Relaxed structures: Hf2VRh

The V and Rh atoms of Hf2VRh were arranged in different patterns on the sites that they share. All patterns used one cell of 16 atoms with 8 of these sites, and the atoms and the lattice relaxed.

Hf2VRh (P4/mmm), P4/mmm order with 33% unlike pairs, relaxed in PBEsol (GPAW):
{"group": "P4/mmm", "cell": {"a": 3.217, "c": 6.561}, "sites": [["Hf", "2g", 0, 0, 0.2491], ["Rh", "1c", 0.5, 0.5, 0], ["V", "1d", 0.5, 0.5, 0.5]]}

Hf2VRh (P4/mmm), P4/mmm order with 67% unlike pairs, spin-polarized, relaxed in PBEsol (GPAW):
{"group": "P4/mmm", "cell": {"a": 4.585, "c": 3.237}, "sites": [["Hf", "2e", 0, 0.5, 0.5], ["Rh", "1c", 0.5, 0.5, 0], ["V", "1a", 0, 0, 0]]}

Hf2VRh (Cmmm), spin-polarized, relaxed in PBEsol (GPAW):
{"group": "Cmmm", "cell": {"a": 6.518, "b": 12.809, "c": 3.268}, "sites": [["Hf", "4e", 0.25, 0.25, 0], ["Hf", "4g", 0.2477, 0.5, 0], ["Rh", "4j", 0, 0.3722, 0.5], ["V", "4j", 0, 0.1196, 0.5]]}
